Crystal record: Mn2PtNi (Cmmm)

Mn2PtNi was modelled from Fe2PtNi (Cmmm; itself made from NiFe by substitution) by replacing Fe by Mn.

The geometry is from PBEsol (GPAW, 650 eV cutoff) under symmetry constraints. Single-point runs followed with PBE (VASP).

Computing times, on virtual CPUs of a shared server
Method | k-points | One run
PBEsol (GPAW) | 9×9×14 | 2.2 min on 8 CPUs
PBE (VASP) | 9×9×14 | not given
One run is the wall time to compute the 4-atom cell from scratch, at fixed geometry with those k-points, plus any analysis of its bands, orbitals and charges, which differs between methods.

The density of states is a broadened average over interpolated bands, and can be 20% or more from the value at the Fermi level itself. The formation energy's elemental references include antiferromagnetic fcc Mn. The Fermi velocity is from interpolated bands, which at times puts it 10 to 20% too low. The spins were started parallel, and another order may lie lower.

Formation energy (eV/atom): PBEsol gives −0.039
Spin moment per atom (μB): PBEsol gives 2.12, PBE gives 2.14
Volume per atom (Å³): PBEsol gives 13.33
Density of states at E_F (states/eV per atom): PBEsol gives 0.65, PBE gives 0.59
Mean Fermi velocity (10⁵ m/s): PBEsol gives 3.9, PBE gives 4.1

It has no band gap in PBEsol, and the states at the Fermi level are mainly Mn d and Ni d. The machine-learned potential MACE-MPA-0 has no result, as it relaxes the crystal to another structure.

The crystal is orthorhombic (Cmmm). Its primitive cell in extended XYZ format, in Å:
4
Lattice="0 -2.8027 -3.3638 0 -2.8027 3.3638 -2.8277 0 0" pbc="T T T"
Mn 0 -1.401 1.682
Mn 0 -1.401 -1.682
Ni -1.414 0 0
Pt -1.414 -2.803 0